Relaxed structures: CaIn3

In CaIn3, every Ca atom was replaced by Na, Sr, Ba or La. Each began in the structure of CaIn3, and the atoms and the lattice relaxed within its symmetry.

CaIn3 (Pm-3m), relaxed in PBEsol (VASP):
{"group": "Pm-3m", "cell": {"a": 4.635}, "sites": [["Ca", "1a", 0, 0, 0], ["In", "3c", 0, 0.5, 0.5]]}

CaIn3 (Pm-3m), relaxed in WC (SIESTA):
{"group": "Pm-3m", "cell": {"a": 4.657}, "sites": [["Ca", "1a", 0, 0, 0], ["In", "3c", 0, 0.5, 0.5]]}

NaIn3 (Pm-3m), relaxed in WC (SIESTA):
{"group": "Pm-3m", "cell": {"a": 4.648}, "sites": [["In", "3c", 0, 0.5, 0.5], ["Na", "1a", 0, 0, 0]]}

SrIn3 (Pm-3m), relaxed in PBEsol (VASP):
{"group": "Pm-3m", "cell": {"a": 4.766}, "sites": [["In", "3c", 0, 0.5, 0.5], ["Sr", "1a", 0, 0, 0]]}

SrIn3 (Pm-3m), relaxed in r2SCAN (VASP):
{"group": "Pm-3m", "cell": {"a": 4.831}, "sites": [["In", "3c", 0, 0.5, 0.5], ["Sr", "1a", 0, 0, 0]]}

SrIn3 (Pm-3m), relaxed in WC (SIESTA):
{"group": "Pm-3m", "cell": {"a": 4.789}, "sites": [["In", "3c", 0, 0.5, 0.5], ["Sr", "1a", 0, 0, 0]]}

BaIn3 (Pm-3m), unstable to distortion according to a learned potential, relaxed in LDA (GPAW):
{"group": "Pm-3m", "cell": {"a": 4.841}, "sites": [["Ba", "1a", 0, 0, 0], ["In", "3c", 0, 0.5, 0.5]]}

BaIn3 (Pm-3m), unstable to distortion according to a learned potential, relaxed in r2SCAN (VASP):
{"group": "Pm-3m", "cell": {"a": 4.995}, "sites": [["Ba", "1a", 0, 0, 0], ["In", "3c", 0, 0.5, 0.5]]}

BaIn3 (Pm-3m), unstable to distortion according to a learned potential, relaxed in WC (SIESTA):
{"group": "Pm-3m", "cell": {"a": 4.941}, "sites": [["Ba", "1a", 0, 0, 0], ["In", "3c", 0, 0.5, 0.5]]}

LaIn3 (Pm-3m), relaxed in WC (SIESTA):
{"group": "Pm-3m", "cell": {"a": 4.722}, "sites": [["In", "3c", 0, 0.5, 0.5], ["La", "1a", 0, 0, 0]]}

LaIn3 (Pm-3m), held on the lattice of CaIn3, relaxed in PBEsol (VASP):
{"group": "Pm-3m", "cell": {"a": 4.635}, "sites": [["In", "3c", 0, 0.5, 0.5], ["La", "1a", 0, 0, 0]]}

LaIn3 (Pm-3m), held on the lattice of CaIn3, relaxed in r2SCAN (VASP):
{"group": "Pm-3m", "cell": {"a": 4.688}, "sites": [["In", "3c", 0, 0.5, 0.5], ["La", "1a", 0, 0, 0]]}

LaIn3 (Pm-3m), held on the lattice of CaIn3, relaxed in WC (SIESTA):
{"group": "Pm-3m", "cell": {"a": 4.657}, "sites": [["In", "3c", 0, 0.5, 0.5], ["La", "1a", 0, 0, 0]]}
